Relaxed structures: Cd3Zn4O7

One point defect at a time was put into Cd3Zn4O7: Zn vacancy (site 3 of 4); Cd vacancy (site 1 of 3). The perfect cell has 28 atoms. Its lattice was held, and the atoms relaxed.

Cd3Zn4O7 (Cm), relaxed in PBEsol:
{"group": "Cm", "cell": {"a": 14.644, "b": 3.335, "c": 8.262, "beta": 111.63}, "sites": [["Cd", "2a", 0.153, 0, 0.4283], ["Cd", "2a", 0.4191, 0, 0.3017], ["Cd", "2a", 0.4924, 0.5, 0.9889], ["O", "2a", 0.0011, 0, 0.2555], ["O", "2a", 0.081, 0.5, 0.961], ["O", "2a", 0.1385, 0, 0.6833], ["O", "2a", 0.2371, 0.5, 0.3804], ["O", "2a", 0.2771, 0, 0.0871], ["O", "2a", 0.3386, 0.5, 0.8062], ["O", "2a", 0.4329, 0, 0.5747], ["Zn", "2a", 0.0751, 0.5, 0.7198], ["Zn", "2a", 0.2156, 0.5, 0.129], ["Zn", "2a", 0.2765, 0, 0.8493], ["Zn", "2a", 0.3617, 0.5, 0.5849]]}

A neutral Zn vacancy (site 3 of 4) in Cd3Zn4O7 (Cm), 28-atom cell, spin-polarized, relaxed in r2SCAN:
27
Lattice="0 -6.688 0 7.3202 -1.672 0.0253 -3.0559 -3.344 7.6965" pbc="T T T"
Cd 0.029 -3.374 0.048
O 6.064 -6.732 0.057
Cd 0.111 -6.686 0.15
O 6.022 -3.336 0.315
Zn 2.81 -1.694 1.148
Zn 2.809 -4.986 1.204
O 1.71 -3.327 1.428
O 1.838 -6.694 1.516
Zn 5.447 -3.343 2.175
O 4.187 -8.624 2.481
O 4.16 -4.706 2.556
Zn 0.817 -6.688 3.219
Zn 0.781 -3.341 3.162
O -0.114 -5.02 3.304
O -0.256 -1.66 3.27
Cd 3.33 -8.382 4.447
Cd 3.307 -4.981 4.539
O 1.985 -6.707 4.827
O 1.877 -3.314 4.809
Cd -0.958 -5.019 5.266
Cd -0.934 -8.372 5.371
O -2.264 -6.69 5.704
O -2.261 -3.359 5.768
Zn 1.424 -10.041 6.74
Zn 1.482 -6.68 6.749
O 0.423 -5.03 7.01
O 0.454 -8.349 7.069

A neutral Zn vacancy (site 3 of 4) in Cd3Zn4O7 (Cm), 28-atom cell, spin-polarized, relaxed in PBEsol:
27
Lattice="0 -6.6693 -0.0001 7.3219 -1.6673 0.0178 -3.0643 -3.3346 7.6731" pbc="T T T"
Cd 0.07 -6.666 0.148
O 6.062 -6.697 0.075
Cd 0.023 -3.361 0.073
O 6.006 -3.335 0.322
Zn 2.814 -4.99 1.197
Zn 2.828 -1.677 1.151
O 1.722 -3.316 1.428
O 1.8 -6.682 1.495
Zn 5.391 -3.342 2.179
O 4.219 -8.529 2.453
O 4.184 -4.778 2.516
Zn 0.8 -6.678 3.214
Zn 0.784 -3.327 3.164
O -0.105 -5.004 3.332
O -0.284 -1.661 3.271
Cd 3.362 -8.341 4.39
Cd 3.315 -4.976 4.463
O 2 -6.693 4.804
O 1.929 -3.29 4.777
Cd -0.975 -4.998 5.265
Cd -0.975 -8.351 5.364
O -2.277 -6.66 5.713
O -2.291 -3.355 5.755
Zn 1.445 -10.008 6.694
Zn 1.475 -6.667 6.71
O 0.442 -8.332 7.028
O 0.43 -5.008 6.982

A neutral Cd vacancy (site 1 of 3) in Cd3Zn4O7 (Cm), 28-atom cell, spin-polarized, relaxed in r2SCAN:
27
Lattice="0 -6.688 0 7.3202 -1.672 0.0253 -3.0559 -3.344 7.6965" pbc="T T T"
Cd 0.178 -3.357 0.054
O 5.934 -6.509 0.335
O 5.947 -3.523 0.323
Zn 2.817 -5.043 1.197
Zn 2.817 -1.645 1.181
O 1.82 -3.34 1.517
O 1.946 -6.69 1.649
Zn 5.381 -6.681 2.177
Zn 5.391 -3.344 2.16
O 4.375 -8.369 2.448
O 4.338 -4.998 2.511
Zn 0.73 -6.688 3.124
Zn 0.753 -3.34 3.188
O -0.311 -5.009 3.276
O -0.312 -1.675 3.267
Cd 3.308 -8.332 4.387
Cd 3.265 -5.036 4.456
O 1.878 -6.702 4.792
O 1.924 -3.324 4.788
Cd -0.984 -8.384 5.371
Cd -0.936 -5.008 5.401
O 5.024 -5.04 5.628
O 5.026 -8.353 5.705
Zn 1.489 -10.011 6.724
Zn 1.487 -6.709 6.726
O 0.419 -8.354 7.041
O 0.503 -5.018 7.051

A neutral Cd vacancy (site 1 of 3) in Cd3Zn4O7 (Cm), 28-atom cell, spin-polarized, relaxed in PBEsol:
27
Lattice="0 -6.6693 -0.0001 7.3219 -1.6673 0.0178 -3.0643 -3.3346 7.6731" pbc="T T T"
Cd 0.093 -3.353 0.069
O 5.952 -6.574 0.32
O 5.971 -3.437 0.311
Zn 2.812 -5.02 1.177
Zn 2.799 -1.647 1.169
O 1.787 -3.334 1.491
O 1.949 -6.666 1.648
Zn 5.381 -6.673 2.145
Zn 5.406 -3.323 2.131
O 4.356 -8.351 2.441
O 4.347 -4.979 2.465
Zn 0.739 -6.663 3.126
Zn 0.742 -3.335 3.184
O -0.324 -5.002 3.278
O -0.314 -1.662 3.274
Cd 3.309 -8.313 4.373
Cd 3.3 -5.019 4.426
O 1.907 -6.672 4.773
O 1.94 -3.326 4.759
Cd -1.004 -8.361 5.375
Cd -0.981 -4.988 5.394
O 5.024 -5.013 5.616
O 5.008 -8.335 5.707
Zn 1.501 -10 6.697
Zn 1.507 -6.674 6.705
O 0.44 -8.33 7.006
O 0.477 -5.007 7.016
